Relaxed structures: PbSe

One point defect at a time was put into PbSe: Se vacancy; F interstitial. The perfect cell has 32 atoms. Its lattice was held, and the atoms relaxed.

A neutral Se vacancy in PbSe (Fm-3m), 32-atom cell, relaxed in r2SCAN (our DFT code):
{"group": "Im-3m", "cell": {"a": 12.356}, "sites": [["Pb", "8c", 0.25, 0.25, 0.25], ["Pb", "12d", 0, 0.25, 0.5], ["Pb", "12e", 0, 0, 0.2443], ["Se", "6b", 0, 0, 0.5], ["Se", "24h", 0, 0.2496, 0.2496]]}

A neutral Se vacancy in PbSe (Fm-3m), 32-atom cell, relaxed in PBEsol (CP2K):
{"group": "Im-3m", "cell": {"a": 12.347}, "sites": [["Pb", "8c", 0.25, 0.25, 0.25], ["Pb", "12d", 0, 0.25, 0.5], ["Pb", "12e", 0, 0, 0.2439], ["Se", "6b", 0, 0, 0.5], ["Se", "24h", 0, 0.2497, 0.2497]]}

A neutral F interstitial in PbSe (Fm-3m), 32-atom cell, relaxed in PBEsol (CP2K):
{"group": "I-43m", "cell": {"a": 12.347}, "sites": [["F", "2a", 0, 0, 0], ["Pb", "8c", 0.1184, 0.1184, 0.1184], ["Pb", "24g", 0.1213, 0.3722, 0.3722], ["Se", "8c", 0.1367, 0.1367, 0.8633], ["Se", "24g", 0.1224, 0.1224, 0.3704]]}
